Relaxed structures: BeGeN2

Biaxial strain was applied to BeGeN2 in the (001) plane. Positive strain is tensile. Indices refer to the conventional cell of the ordered crystal (I-42d). The atoms and the rest of the lattice relaxed, so that the only stress is the imposed one.

BeGeN2 (I-42d), relaxed in LDA (GPAW):
{"group": "I-42d", "cell": {"a": 4.154, "c": 8.392}, "sites": [["Be", "4a", 0, 0, 0], ["Ge", "4b", 0, 0, 0.5], ["N", "8d", 0.2286, 0.75, 0.125]]}

BeGeN2 (I-42d), +0.8% biaxial strain in the (001) plane, relaxed in r2SCAN (VASP):
{"group": "I-42d", "cell": {"a": 4.216, "c": 8.386}, "sites": [["Be", "4a", 0, 0, 0], ["Ge", "4b", 0, 0, 0.5], ["N", "8d", 0.2329, 0.75, 0.125]]}

BeGeN2 (I-42d), +0.8% biaxial strain in the (001) plane, relaxed in PBEsol (Quantum ESPRESSO):
{"group": "I-42d", "cell": {"a": 4.209, "c": 8.379}, "sites": [["Be", "4a", 0, 0, 0], ["Ge", "4b", 0, 0, 0.5], ["N", "8d", 0.231, 0.75, 0.125]]}

BeGeN2 (I-42d), +0.8% biaxial strain in the (001) plane, relaxed in LDA (GPAW):
{"group": "I-42d", "cell": {"a": 4.187, "c": 8.335}, "sites": [["Be", "4a", 0, 0, 0], ["Ge", "4b", 0, 0, 0.5], ["N", "8d", 0.2295, 0.75, 0.125]]}

BeGeN2 (I-42d), +0.8% biaxial strain in the (001) plane, relaxed in TM (VASP):
{"group": "I-42d", "cell": {"a": 4.208, "c": 8.371}, "sites": [["Be", "4a", 0, 0, 0], ["Ge", "4b", 0, 0, 0.5], ["N", "8d", 0.2294, 0.75, 0.125]]}

BeGeN2 (I-42d), +1.6% biaxial strain in the (001) plane, relaxed in r2SCAN (VASP):
{"group": "I-42d", "cell": {"a": 4.249, "c": 8.332}, "sites": [["Be", "4a", 0, 0, 0], ["Ge", "4b", 0, 0, 0.5], ["N", "8d", 0.2337, 0.75, 0.125]]}

BeGeN2 (I-42d), +1.6% biaxial strain in the (001) plane, relaxed in PBEsol (Quantum ESPRESSO):
{"group": "I-42d", "cell": {"a": 4.243, "c": 8.322}, "sites": [["Be", "4a", 0, 0, 0], ["Ge", "4b", 0, 0, 0.5], ["N", "8d", 0.2318, 0.75, 0.125]]}

BeGeN2 (I-42d), +1.6% biaxial strain in the (001) plane, relaxed in LDA (GPAW):
{"group": "I-42d", "cell": {"a": 4.221, "c": 8.276}, "sites": [["Be", "4a", 0, 0, 0], ["Ge", "4b", 0, 0, 0.5], ["N", "8d", 0.2304, 0.75, 0.125]]}

BeGeN2 (I-42d), +1.6% biaxial strain in the (001) plane, relaxed in TM (VASP):
{"group": "I-42d", "cell": {"a": 4.241, "c": 8.318}, "sites": [["Be", "4a", 0, 0, 0], ["Ge", "4b", 0, 0, 0.5], ["N", "8d", 0.2303, 0.75, 0.125]]}

BeGeN2 (I-42d), +2.4% biaxial strain in the (001) plane, relaxed in r2SCAN (VASP):
{"group": "I-42d", "cell": {"a": 4.283, "c": 8.276}, "sites": [["Be", "4a", 0, 0, 0], ["Ge", "4b", 0, 0, 0.5], ["N", "8d", 0.2346, 0.75, 0.125]]}

BeGeN2 (I-42d), +2.4% biaxial strain in the (001) plane, relaxed in PBEsol (Quantum ESPRESSO):
{"group": "I-42d", "cell": {"a": 4.276, "c": 8.264}, "sites": [["Be", "4a", 0, 0, 0], ["Ge", "4b", 0, 0, 0.5], ["N", "8d", 0.2326, 0.75, 0.125]]}

BeGeN2 (I-42d), +2.4% biaxial strain in the (001) plane, relaxed in LDA (GPAW):
{"group": "I-42d", "cell": {"a": 4.254, "c": 8.216}, "sites": [["Be", "4a", 0, 0, 0], ["Ge", "4b", 0, 0, 0.5], ["N", "8d", 0.2313, 0.75, 0.125]]}

BeGeN2 (I-42d), +2.4% biaxial strain in the (001) plane, relaxed in TM (VASP):
{"group": "I-42d", "cell": {"a": 4.275, "c": 8.26}, "sites": [["Be", "4a", 0, 0, 0], ["Ge", "4b", 0, 0, 0.5], ["N", "8d", 0.2311, 0.75, 0.125]]}

BeGeN2 (I-42d), +2.4% biaxial strain in the (001) plane, other dimensions held, relaxed in r2SCAN (VASP):
{"group": "I-42d", "cell": {"a": 4.283, "c": 8.439}, "sites": [["Be", "4a", 0, 0, 0], ["Ge", "4b", 0, 0, 0.5], ["N", "8d", 0.2356, 0.75, 0.125]]}

BeGeN2 (I-42d), +2.4% biaxial strain in the (001) plane, other dimensions held, relaxed in PBEsol (Quantum ESPRESSO):
{"group": "I-42d", "cell": {"a": 4.276, "c": 8.434}, "sites": [["Be", "4a", 0, 0, 0], ["Ge", "4b", 0, 0, 0.5], ["N", "8d", 0.2337, 0.75, 0.125]]}

BeGeN2 (I-42d), +2.4% biaxial strain in the (001) plane, other dimensions held, relaxed in LDA (GPAW):
{"group": "I-42d", "cell": {"a": 4.254, "c": 8.392}, "sites": [["Be", "4a", 0, 0, 0], ["Ge", "4b", 0, 0, 0.5], ["N", "8d", 0.2325, 0.75, 0.125]]}

BeGeN2 (I-42d), +2.4% biaxial strain in the (001) plane, other dimensions held, relaxed in TM (VASP):
{"group": "I-42d", "cell": {"a": 4.275, "c": 8.438}, "sites": [["Be", "4a", 0, 0, 0], ["Ge", "4b", 0, 0, 0.5], ["N", "8d", 0.2321, 0.75, 0.125]]}
